Relaxed structures: ZnS

In ZnS, one Zn atom in 16 was replaced by Cu or In. All runs used one cell of 32 atoms, in which the atoms and the lattice relaxed.

Cu substituting for Zn in ZnS (F-43m), 1 in 16, relaxed in PBEsol (VASP):
{"group": "I-43m", "cell": {"a": 10.692}, "sites": [["Cu", "2a", 0, 0, 0], ["S", "8c", 0.1224, 0.1224, 0.1224], ["S", "24g", 0.1251, 0.1251, 0.6253], ["Zn", "6b", 0, 0, 0.5], ["Zn", "24g", 0.0014, 0.2486, 0.2486]]}

In substituting for Zn in ZnS (F-43m), 1 in 16, spin-polarized, relaxed in PBEsol (VASP):
{"group": "I-43m", "cell": {"a": 10.823}, "sites": [["In", "2a", 0, 0, 0], ["S", "8c", 0.1386, 0.1386, 0.1386], ["S", "24g", 0.1231, 0.1231, 0.6257], ["Zn", "6b", 0, 0, 0.5], ["Zn", "24g", 0.0008, 0.254, 0.746]]}
